Crystal record: BiSbP2O8 (Pm)

This crystal was derived from BiSbAs2O8 (Pm; itself made from SbPO4 by substitution) by replacing As by P.

We optimised the atoms and lattice with plane-wave PBEsol, keeping the symmetry. We then ran the hybrid HSE06 on the result. For comparison we relaxed it with the machine-learned potential SevenNet-l3i5.

Computing times, on virtual CPUs of a shared Intel Xeon (Granite Rapids) server
Method | k-points | One run
PBEsol | 5×4×5 | 2.3 min on 1 CPU
r2SCAN+D4 | 5×4×5 | 80 s on 1 CPU
HSE06 | 3×2×3 | 96 s on 2 CPUs
SevenNet-l3i5 | n/a | under 1 s on 1 CPU
One run is the wall time to compute the 12-atom cell from scratch, at fixed geometry with those k-points, plus any analysis of its bands, orbitals and charges, which differs between methods.

The HSE06 k-mesh misses a band edge, which was reached by a step of 0.68 eV along the PBEsol bands. Spin-orbit coupling is left out of the properties listed below, though the crystal holds Bi. The formation energy's elemental references include orthorhombic P.

The crystal is monoclinic (Pm). Its primitive cell in fractional coordinates:
a, b, c = 4.72, 6.997, 4.921 Å; α, β, γ = 90°, 97.19°, 90°
O 0.8236 0.3271 0.7873
O 0.1596 0.8263 0.217
O 0.1596 0.1737 0.217
O 0.8236 0.6729 0.7873
O 0.797 0.5 0.3219
O 0.235 0 0.6848
O 0.3755 0.5 0.5661
O 0.6252 0 0.3967
P 0.2976 0 0.3815
P 0.7066 0.5 0.6176
Sb 0.1679 0.5 0.1591
Bi 0.8286 0 0.8638

Bi has 6 O at 2.21 to 2.50 Å; Sb has 6 O at 2.01 to 2.59 Å; P has 4 O at 1.53 to 1.57 Å.

Property | Method and value
Band gap (eV) | PBEsol gives 3.68, HSE06 gives 4.99
Formation energy (eV/atom) | PBEsol gives −1.969, SevenNet-l3i5 gives −1.914
Volume per atom (Å³) | PBEsol gives 13.44, SevenNet-l3i5 gives 14.20
Harmonic-mean hole mass (m_e) | PBEsol gives 0.84

In PBEsol the gap is indirect; the valence edge is mainly O p and Sb s.

At 0 K, PBEsol finds it unstable against strain.